Relaxed structures: SnSi5C6

In SnSi5C6, every Sn atom was replaced by Ge or Pb. Each began in the structure of SnSi5C6, and the atoms and the lattice relaxed within its symmetry.

SnSi5C6 (P31m), relaxed in PBEsol (VASP):
{"group": "P31m", "cell": {"a": 5.462, "c": 5.173}, "sites": [["C", "1a", 0, 0, 0.5826], ["C", "2b", "1/3", "2/3", 0.6319], ["C", "3c", 0, 0.6308, 0.1338], ["Si", "2b", "1/3", "2/3", 0.0031], ["Si", "3c", 0, 0.6579, 0.4987], ["Sn", "1a", 0, 0, 0.9998]]}

SnSi5C6 (P31m), relaxed in RPBE (GPAW):
{"group": "P31m", "cell": {"a": 5.53, "c": 5.235}, "sites": [["C", "1a", 0, 0, 0.5826], ["C", "2b", "1/3", "2/3", 0.6317], ["C", "3c", 0, 0.6304, 0.1338], ["Si", "2b", "1/3", "2/3", 0.0034], ["Si", "3c", 0, 0.658, 0.4986], ["Sn", "1a", 0, 0, 0.0001]]}

SnSi5C6 (P31m), relaxed in PBE+D3(BJ) (CP2K):
{"group": "P31m", "cell": {"a": 5.456, "c": 5.168}, "sites": [["C", "1a", 0, 0, 0.5805], ["C", "2b", "1/3", "2/3", 0.6323], ["C", "3c", 0, 0.6286, 0.1343], ["Si", "2b", "1/3", "2/3", 0.0034], ["Si", "3c", 0, 0.6572, 0.4986], ["Sn", "1a", 0, 0, 0.9996]]}

GeSi5C6 (P31m), relaxed in PBEsol (VASP):
{"group": "P31m", "cell": {"a": 5.37, "c": 5.093}, "sites": [["C", "1a", 0, 0, 0.61], ["C", "2b", "1/3", "2/3", 0.6274], ["C", "3c", 0, 0.6551, 0.128], ["Ge", "1a", 0, 0, 0.9989], ["Si", "2b", "1/3", "2/3", 0.0011], ["Si", "3c", 0, 0.6636, 0.5001]]}

GeSi5C6 (P31m), relaxed in RPBE (GPAW):
{"group": "P31m", "cell": {"a": 5.438, "c": 5.157}, "sites": [["C", "1a", 0, 0, 0.6084], ["C", "2b", "1/3", "2/3", 0.6275], ["C", "3c", 0, 0.6535, 0.1283], ["Ge", "1a", 0, 0, 0.9991], ["Si", "2b", "1/3", "2/3", 0.0012], ["Si", "3c", 0, 0.6634, 0.5]]}

GeSi5C6 (P31m), relaxed in PBE+D3(BJ) (CP2K):
{"group": "P31m", "cell": {"a": 5.36, "c": 5.086}, "sites": [["C", "1a", 0, 0, 0.6078], ["C", "2b", "1/3", "2/3", 0.6278], ["C", "3c", 0, 0.6531, 0.1285], ["Ge", "1a", 0, 0, 0.9989], ["Si", "2b", "1/3", "2/3", 0.0011], ["Si", "3c", 0, 0.6631, 0.5]]}

PbSi5C6 (P31m), relaxed in RPBE (GPAW):
{"group": "P31m", "cell": {"a": 5.567, "c": 5.279}, "sites": [["C", "1a", 0, 0, 0.5686], ["C", "2b", "1/3", "2/3", 0.6341], ["C", "3c", 0, 0.6183, 0.1374], ["Pb", "1a", 0, 0, 0.9984], ["Si", "2b", "1/3", "2/3", 0.004], ["Si", "3c", 0, 0.6556, 0.4982]]}

PbSi5C6 (P31m), relaxed in PBE+D3(BJ) (CP2K):
{"group": "P31m", "cell": {"a": 5.498, "c": 5.214}, "sites": [["C", "1a", 0, 0, 0.5653], ["C", "2b", "1/3", "2/3", 0.6349], ["C", "3c", 0, 0.6151, 0.1381], ["Pb", "1a", 0, 0, 0.9982], ["Si", "2b", "1/3", "2/3", 0.0041], ["Si", "3c", 0, 0.6547, 0.4981]]}

GeSi5C6 (P31m), held on the lattice of SnSi5C6, relaxed in PBEsol (VASP):
{"group": "P31m", "cell": {"a": 5.462, "c": 5.173}, "sites": [["C", "1a", 0, 0, 0.6098], ["C", "2b", "1/3", "2/3", 0.6272], ["C", "3c", 0, 0.6548, 0.1278], ["Ge", "1a", 0, 0, 0.9992], ["Si", "2b", "1/3", "2/3", 0.0013], ["Si", "3c", 0, 0.6637, 0.5001]]}

GeSi5C6 (P31m), held on the lattice of SnSi5C6, relaxed in RPBE (GPAW):
{"group": "P31m", "cell": {"a": 5.53, "c": 5.235}, "sites": [["C", "1a", 0, 0, 0.6083], ["C", "2b", "1/3", "2/3", 0.6274], ["C", "3c", 0, 0.6532, 0.1282], ["Ge", "1a", 0, 0, 0.9994], ["Si", "2b", "1/3", "2/3", 0.0015], ["Si", "3c", 0, 0.6634, 0.5]]}

GeSi5C6 (P31m), held on the lattice of SnSi5C6, relaxed in PBE+D3(BJ) (CP2K):
{"group": "P31m", "cell": {"a": 5.456, "c": 5.168}, "sites": [["C", "1a", 0, 0, 0.6075], ["C", "2b", "1/3", "2/3", 0.6276], ["C", "3c", 0, 0.6526, 0.1284], ["Ge", "1a", 0, 0, 0.9992], ["Si", "2b", "1/3", "2/3", 0.0014], ["Si", "3c", 0, 0.6632, 0.5]]}
